Relaxed structures: YZr2Cu9

One point defect at a time was put into YZr2Cu9: Cu vacancy (site 2 of 3); Y-on-Zr antisite. The perfect cell has 36 atoms. Its lattice was held, and the atoms relaxed.

A neutral Cu vacancy (site 2 of 3) in YZr2Cu9 (R-3m), 36-atom cell, relaxed in r2SCAN:
35
Lattice="0 2.8973 -8.0826 7.5274 -4.346 0 0 -8.6919 0" pbc="T T T"
Cu 0 0.149 -8.069
Cu 2.638 -4.428 -8.046
Cu 4.889 -0.082 -8.046
Cu 6.294 -7.954 -6.09
Cu 1.233 -3.608 -6.09
Cu 0 -1.465 -6.097
Cu 3.786 -7.941 -6.047
Cu 2.467 -5.789 -6.035
Cu 6.269 -3.651 -6.041
Cu 3.742 -3.595 -6.047
Cu 5.061 -1.443 -6.035
Cu 1.258 0.695 -6.041
Zr 4.862 -5.704 -4.482
Zr 2.666 -1.358 -4.482
Zr 0 -5.974 -4.412
Cu 0 -2.894 -4.071
Cu 2.517 -7.248 -4.036
Cu 5.01 -2.902 -4.036
Zr 5.169 -8.597 -3.622
Zr 2.359 -4.251 -3.622
Zr 0 -0.179 -3.622
Cu 6.271 -10.879 -2.004
Cu 2.522 -8.691 -2.035
Cu 1.257 -6.533 -2.004
Cu 3.754 -6.505 -2.031
Cu 6.261 -6.513 -2.031
Cu 0 -4.352 -1.998
Cu 5.006 -4.345 -2.035
Cu 1.266 -2.167 -2.031
Cu 3.774 -2.159 -2.031
Y 5.166 -8.798 -0.018
Y 0 -8.489 -0.019
Cu 5.027 -5.797 -0.005
Y 2.362 -4.452 -0.018
Cu 2.5 -1.451 -0.005

A neutral Cu vacancy (site 2 of 3) in YZr2Cu9 (R-3m), 36-atom cell, relaxed in PBEsol:
35
Lattice="0 2.8756 -8.0442 7.471 -4.3134 0 0 -8.6267 0" pbc="T T T"
Cu 2.617 -4.392 -8.009
Cu 4.854 -0.079 -8.009
Cu 0 0.147 -8.03
Cu 6.243 -7.897 -6.065
Cu 1.228 -3.584 -6.065
Cu 0 -1.452 -6.072
Cu 3.752 -7.886 -6.016
Cu 2.455 -5.747 -6.006
Cu 3.719 -3.573 -6.016
Cu 6.222 -3.618 -6.012
Cu 5.016 -1.434 -6.006
Cu 1.249 0.695 -6.012
Zr 0 -5.893 -4.378
Zr 4.857 -5.68 -4.45
Zr 2.614 -1.367 -4.45
Cu 0 -2.874 -4.051
Cu 2.493 -7.191 -4.015
Cu 4.978 -2.878 -4.015
Zr 5.101 -8.552 -3.619
Zr 2.37 -4.239 -3.619
Zr 0 -0.142 -3.619
Cu 6.228 -10.795 -1.979
Cu 2.503 -8.626 -2.026
Cu 1.243 -6.481 -1.979
Cu 3.728 -6.458 -2.024
Cu 6.216 -6.464 -2.03
Cu 0 -4.32 -1.984
Cu 4.968 -4.313 -2.026
Cu 1.255 -2.15 -2.03
Cu 3.743 -2.144 -2.024
Y 5.122 -8.723 -0.018
Y 0 -8.443 -0.01
Cu 4.988 -5.754 -0.011
Y 2.349 -4.41 -0.018
Cu 2.483 -1.44 -0.011

A neutral Y-on-Zr antisite in YZr2Cu9 (R-3m), 36-atom cell, relaxed in r2SCAN:
36
Lattice="0 2.8973 -8.0826 7.5274 -4.346 0 0 -8.6919 0" pbc="T T T"
Cu 0 0.02 -8.064
Cu 5.012 -8.697 -8.044
Cu 2.516 -4.351 -8.044
Cu 6.272 -7.934 -6.062
Cu 2.537 -5.793 -6.057
Cu 6.237 -3.695 -6.063
Cu 1.255 -3.588 -6.062
Cu 0 -1.46 -6.057
Cu 4.991 -1.447 -6.057
Cu 1.29 0.651 -6.063
Cu 3.791 -7.949 -6.04
Cu 3.736 -3.603 -6.04
Y 0 -5.916 -4.589
Zr 4.901 -5.718 -4.445
Zr 2.626 -1.373 -4.445
Cu 2.54 -7.257 -4.03
Cu 0 -2.897 -4.044
Cu 4.987 -2.911 -4.03
Zr 5.103 -8.607 -3.581
Zr 2.424 -4.261 -3.581
Zr 0 -0.181 -3.596
Cu 6.265 -10.876 -2.03
Cu 2.519 -8.685 -2.023
Cu 1.263 -6.53 -2.03
Cu 3.756 -6.507 -2.016
Cu 6.263 -6.516 -2.02
Cu 0 -4.347 -2.018
Cu 5.008 -4.339 -2.023
Cu 1.265 -2.17 -2.02
Cu 3.771 -2.161 -2.016
Y 0 0.036 -0.099
Y 5.017 -8.704 -0.012
Cu 0 -5.788 -0.04
Cu 5.03 -5.792 -0.006
Y 2.51 -4.358 -0.012
Cu 2.498 -1.446 -0.006

A neutral Y-on-Zr antisite in YZr2Cu9 (R-3m), 36-atom cell, relaxed in PBEsol:
36
Lattice="0 2.8756 -8.0442 7.471 -4.3134 0 0 -8.6267 0" pbc="T T T"
Cu 4.98 -8.63 -8.011
Cu 2.491 -4.317 -8.011
Cu 0 0.008 -8.017
Cu 3.744 -7.907 -6.012
Cu 6.209 -7.871 -6.029
Cu 2.529 -5.752 -6.027
Cu 1.262 -3.558 -6.029
Cu 3.727 -3.593 -6.012
Cu 6.2 -3.636 -6.032
Cu 0 -1.436 -6.019
Cu 4.942 -1.439 -6.027
Cu 1.271 0.678 -6.032
Y 0 -5.774 -4.559
Zr 4.96 -5.737 -4.407
Zr 2.511 -1.424 -4.407
Cu 2.511 -7.199 -4.014
Cu 0 -2.86 -4.018
Cu 4.96 -2.885 -4.014
Zr 4.969 -8.595 -3.58
Zr 2.501 -4.282 -3.58
Zr 0 -0.064 -3.597
Cu 6.223 -10.788 -2.018
Cu 2.491 -8.625 -2.015
Cu 1.248 -6.474 -2.018
Cu 3.732 -6.465 -2.009
Cu 6.223 -6.472 -2.016
Cu 0 -4.313 -2.014
Cu 4.98 -4.312 -2.015
Cu 1.248 -2.158 -2.016
Cu 3.739 -2.151 -2.009
Y 0 0.007 -0.086
Y 4.982 -8.629 -0.008
Cu 0 -5.754 -0.027
Cu 4.984 -5.749 -0.018
Y 2.489 -4.316 -0.008
Cu 2.487 -1.436 -0.018
